Relaxed structures: KLaTi2O6

Biaxial strain was applied to KLaTi2O6 in the (001) plane. Positive strain is tensile. The atoms and the rest of the lattice relaxed, so that the only stress is the imposed one.

KLaTi2O6 (P4/mmm), -0.8% biaxial strain in the (001) plane, relaxed in PBE (VASP):
{"group": "P4/mmm", "cell": {"a": 3.902, "c": 7.933}, "sites": [["K", "1b", 0, 0, 0.5], ["La", "1a", 0, 0, 0], ["O", "1c", 0.5, 0.5, 0], ["O", "1d", 0.5, 0.5, 0.5], ["O", "4i", 0, 0.5, 0.2294], ["Ti", "2h", 0.5, 0.5, 0.2573]]}

KLaTi2O6 (P4/mmm), -1.6% biaxial strain in the (001) plane, relaxed in PBE (VASP):
{"group": "P4/mmm", "cell": {"a": 3.871, "c": 7.985}, "sites": [["K", "1b", 0, 0, 0.5], ["La", "1a", 0, 0, 0], ["O", "1c", 0.5, 0.5, 0], ["O", "1d", 0.5, 0.5, 0.5], ["O", "4i", 0, 0.5, 0.2298], ["Ti", "2h", 0.5, 0.5, 0.2586]]}

KLaTi2O6 (P4/mmm), -2.4% biaxial strain in the (001) plane, relaxed in PBE (VASP):
{"group": "P4/mmm", "cell": {"a": 3.839, "c": 8.042}, "sites": [["K", "1b", 0, 0, 0.5], ["La", "1a", 0, 0, 0], ["O", "1c", 0.5, 0.5, 0], ["O", "1d", 0.5, 0.5, 0.5], ["O", "4i", 0, 0.5, 0.2302], ["Ti", "2h", 0.5, 0.5, 0.2599]]}

KLaTi2O6 (P4/mmm), -2.4% biaxial strain in the (001) plane, other dimensions held, relaxed in PBE (VASP):
{"group": "P4/mmm", "cell": {"a": 3.839, "c": 7.886}, "sites": [["K", "1b", 0, 0, 0.5], ["La", "1a", 0, 0, 0], ["O", "1c", 0.5, 0.5, 0], ["O", "1d", 0.5, 0.5, 0.5], ["O", "4i", 0, 0.5, 0.2302], ["Ti", "2h", 0.5, 0.5, 0.2586]]}
